Relaxed structures: AuO

Films of AuO with (110) faces were cut to different thicknesses. Each has the bulk's composition, and bare surfaces. The in-plane lattice was held at the bulk's, and all atoms relaxed.

AuO (P21/c), relaxed in r2SCAN:
{"group": "P2_1/c", "cell": {"a": 5.897, "b": 3.785, "c": 5.64, "beta": 110.36}, "sites": [["Au", "2a", 0, 0, 0], ["Au", "2d", 0.5, 0, 0.5], ["O", "4e", 0.1941, 0.2268, 0.809]]}

AuO (P21/c), relaxed in r2SCAN+D3(BJ):
{"group": "P2_1/c", "cell": {"a": 5.919, "b": 3.706, "c": 5.632, "beta": 110.48}, "sites": [["Au", "2a", 0, 0, 0], ["Au", "2d", 0.5, 0, 0.5], ["O", "4e", 0.1953, 0.2215, 0.8083]]}

The (110) surface of AuO (P21/c), 7.8 Å film, relaxed in r2SCAN:
20
Lattice="5.6408 0.0142 0 -2.0699 6.6943 0 0 0 19.3777" pbc="T T F"
O 2.387 6.238 6.625
O 4.332 2.448 6.739
Au 3.039 0.893 6.847
O 1.543 2.326 6.795
Au 1.89 4.354 6.784
Au -0.321 5.529 7.937
Au 0.068 2.138 8.126
O 4.275 1.934 9.505
O 1.407 1.863 9.648
Au 2.829 3.304 9.689
O -1.391 4.731 9.729
Au 1.794 6.651 9.689
O 1.382 4.675 9.873
Au -0.051 4.457 11.251
Au 0.338 1.065 11.441
Au 2.618 5.716 12.531
Au 3.767 2.255 12.594
O 1.326 4.16 12.639
O 4.114 4.283 12.583
O 3.27 0.37 12.753

The (110) surface of AuO (P21/c), 7.8 Å film, relaxed in PBEsol:
20
Lattice="5.6123 0.0104 0 -2.0638 6.6331 0 0 0 19.3777" pbc="T T F"
O 4.352 2.147 6.717
O 2.497 5.873 6.695
O 1.617 1.98 6.825
Au 2.049 3.984 6.82
Au 3.102 0.551 6.947
Au -0.246 5.005 7.812
Au 0.107 1.978 8.143
O 4.278 1.913 9.526
O 1.422 1.807 9.7
Au 2.812 3.272 9.689
O -1.41 4.726 9.678
Au 1.78 6.588 9.689
O 1.346 4.63 9.852
Au -0.095 4.555 11.235
Au 0.258 1.528 11.566
Au 2.522 5.992 12.43
Au 3.576 2.56 12.557
O 4.007 4.564 12.553
O 3.128 0.671 12.683
O 1.273 4.396 12.66

The (110) surface of AuO (P21/c), 7.8 Å film, relaxed in r2SCAN+D3(BJ):
20
Lattice="5.6332 0.0044 0 -2.0786 6.6638 0 0 0 19.3777" pbc="T T F"
O 2.396 6.253 6.665
O 1.54 2.345 6.799
O 4.324 2.486 6.754
Au 1.894 4.369 6.805
Au 3.038 0.923 6.859
Au -0.34 5.55 7.956
Au 0.069 2.148 8.131
O 4.275 1.926 9.51
O 1.411 1.832 9.638
Au 2.819 3.283 9.689
O -1.406 4.729 9.739
Au 1.78 6.615 9.689
O 1.363 4.64 9.868
Au -0.064 4.413 11.247
Au 0.345 1.011 11.421
Au 2.6 5.642 12.519
Au 3.744 2.196 12.573
O 1.314 4.08 12.624
O 4.098 4.22 12.579
O 3.242 0.313 12.713

The (110) surface of AuO (P21/c), 10.9 Å film, relaxed in r2SCAN:
28
Lattice="5.6408 0.0142 0 -2.0699 6.6943 0 0 0 22.4944" pbc="T T F"
O 1.595 2.415 6.737
O 2.463 6.332 6.664
Au 3.1 0.98 6.839
O 4.365 2.555 6.75
Au 1.961 4.443 6.786
Au -0.213 5.621 7.956
Au 0.135 2.216 8.087
O 1.579 1.902 9.49
O 4.406 2.016 9.539
Au 2.947 3.381 9.664
O -1.274 4.785 9.738
Au 3.98 0.049 9.782
O 1.505 4.759 9.964
Au 1.046 1.049 11.247
Au 0.011 4.396 11.247
O 4.158 4.047 12.53
Au 3.752 2.064 12.712
O 1.296 4.008 12.756
Au 2.716 5.426 12.83
O 3.326 0.096 12.955
O 0.513 0.197 13.004
Au -0.113 6.577 14.407
Au 0.235 3.171 14.538
Au 4.633 1.132 15.655
Au 3.701 4.364 15.708
O 1.298 6.252 15.744
O 3.2 2.475 15.83
O -1.573 6.378 15.757

The (110) surface of AuO (P21/c), 10.9 Å film, relaxed in PBEsol:
28
Lattice="5.6123 0.0104 0 -2.0638 6.6331 0 0 0 22.4944" pbc="T T F"
O 4.396 2.495 6.743
O 2.533 6.21 6.693
O 1.663 2.326 6.759
Au 2.059 4.329 6.836
Au 3.149 0.897 6.877
Au -0.158 5.507 7.978
Au 0.18 2.167 8.088
O 1.609 1.837 9.493
O 4.43 1.993 9.544
Au 2.954 3.335 9.662
O -1.253 4.754 9.727
Au 3.997 0.04 9.795
O 1.509 4.705 9.974
Au 1.04 1.039 11.247
Au 0.008 4.355 11.247
O 4.119 4.016 12.52
Au 3.695 2.048 12.699
O 1.269 3.957 12.767
Au 2.675 5.386 12.832
O 3.262 0.095 12.951
O 0.47 0.24 13.001
Au -0.164 6.544 14.406
Au 0.174 3.204 14.516
Au 4.544 1.191 15.617
Au 3.57 4.392 15.659
O -1.647 6.384 15.735
O 3.095 2.511 15.802
O 1.233 6.226 15.752

The (110) surface of AuO (P21/c), 10.9 Å film, relaxed in r2SCAN+D3(BJ):
28
Lattice="5.6332 0.0044 0 -2.0786 6.6638 0 0 0 22.4944" pbc="T T F"
O 2.485 6.358 6.729
O 1.601 2.444 6.757
O 4.362 2.606 6.782
Au 1.98 4.469 6.826
Au 3.11 1.02 6.873
Au -0.217 5.637 7.978
Au 0.143 2.249 8.108
O 1.586 1.903 9.499
O 4.413 2.043 9.564
Au 2.941 3.39 9.678
Au 3.99 0.077 9.812
O -1.285 4.811 9.758
O 1.494 4.758 9.972
Au 1.043 1.042 11.247
Au 0.003 4.374 11.247
O 4.146 3.994 12.523
Au 3.729 2.012 12.683
O 1.292 3.937 12.736
Au 2.699 5.362 12.816
O 3.306 0.046 12.93
O 0.5 0.181 12.995
Au -0.136 6.499 14.386
Au 0.224 3.111 14.517
Au 4.609 1.069 15.621
Au 3.66 4.284 15.668
O 1.278 6.147 15.712
O -1.594 6.304 15.737
O 3.156 2.395 15.765

The (110) surface of AuO (P21/c), 14.0 Å film, relaxed in r2SCAN:
36
Lattice="5.6408 0.0142 0 -2.0699 6.6943 0 0 0 25.611" pbc="T T F"
O 2.463 6.39 6.646
O 1.595 2.472 6.722
Au 3.107 1.044 6.829
O 4.37 2.617 6.769
Au 1.952 4.503 6.769
Au -0.223 5.689 7.937
Au 0.153 2.266 8.09
O 1.619 1.944 9.468
O 4.444 2.068 9.565
Au 2.978 3.429 9.659
Au 4.007 0.097 9.767
O -1.263 4.847 9.755
O 1.519 4.805 9.886
Au 1.13 1.082 11.228
Au 0.066 4.452 11.217
O 1.476 4.04 12.602
O 4.295 4.132 12.603
Au 3.869 2.155 12.806
Au 2.834 5.503 12.806
O 3.443 0.179 13.008
O 0.622 0.256 13.009
Au 0.968 3.214 14.383
Au -0.039 6.538 14.394
O -1.491 6.186 15.725
Au 3.731 4.214 15.844
O 1.291 6.144 15.856
Au 4.76 0.882 15.952
O 3.294 2.243 16.046
O 0.479 2.353 16.143
Au 1.944 2.031 17.521
Au 0.251 5.302 17.674
O 3.368 1.694 18.842
Au 4.632 3.267 18.782
Au -1.925 6.488 18.842
O 0.502 1.825 18.889
O 3.205 4.615 18.965

The (110) surface of AuO (P21/c), 14.0 Å film, relaxed in PBEsol:
36
Lattice="5.6123 0.0104 0 -2.0638 6.6331 0 0 0 25.611" pbc="T T F"
O 1.641 2.378 6.741
O 2.512 6.261 6.672
O 4.382 2.551 6.773
Au 2.025 4.383 6.819
Au 3.135 0.954 6.87
Au -0.195 5.577 7.971
Au 0.184 2.206 8.094
O 1.643 1.87 9.465
O 4.458 2.027 9.577
Au 2.98 3.37 9.663
Au 4.008 0.072 9.775
O -1.247 4.799 9.765
O 1.515 4.734 9.889
Au 1.132 1.051 11.221
Au 0.073 4.396 11.229
O 1.481 3.971 12.606
O 4.288 4.092 12.629
Au 3.848 2.133 12.806
Au 2.816 5.449 12.806
O 3.409 0.174 12.982
O 0.603 0.284 13.005
Au 0.952 3.204 14.39
Au -0.053 6.492 14.382
O -1.494 6.155 15.722
Au 3.688 4.194 15.836
O 1.267 6.089 15.846
Au 4.717 0.895 15.948
O 3.238 2.238 16.034
O 0.441 2.386 16.146
Au 1.9 2.049 17.517
Au 0.215 5.312 17.64
Au 4.561 3.312 18.741
O 3.315 1.714 18.838
Au -2.005 6.505 18.792
O 0.443 1.877 18.87
O 3.121 4.638 18.939

The (110) surface of AuO (P21/c), 14.0 Å film, relaxed in r2SCAN+D3(BJ):
36
Lattice="5.6332 0.0044 0 -2.0786 6.6638 0 0 0 25.611" pbc="T T F"
O 2.466 6.487 6.738
O 1.582 2.573 6.773
O 4.351 2.738 6.839
Au 1.951 4.6 6.837
Au 3.098 1.154 6.892
Au -0.254 5.78 7.987
Au 0.147 2.361 8.144
O 1.613 2.004 9.507
O 4.439 2.149 9.624
Au 2.962 3.494 9.7
Au 4.004 0.18 9.822
O -1.284 4.927 9.804
O 1.497 4.86 9.91
Au 0.056 4.475 11.236
Au 1.123 1.118 11.253
O 1.471 4.007 12.591
O 4.288 4.113 12.618
Au 3.86 2.138 12.806
Au 2.821 5.47 12.806
O 3.432 0.163 12.993
O 0.616 0.264 13.02
Au 0.965 3.153 14.358
Au -0.047 6.46 14.375
O -1.489 6.075 15.701
Au 3.716 4.095 15.789
O 1.292 6.008 15.807
Au 4.758 0.782 15.911
O 3.281 2.126 15.987
O 0.475 2.267 16.104
Au 1.94 1.91 17.467
Au 0.262 5.155 17.624
Au 4.623 3.122 18.719
O 3.369 1.538 18.772
O 0.505 1.698 18.838
Au -1.942 6.335 18.774
O 3.175 4.453 18.873
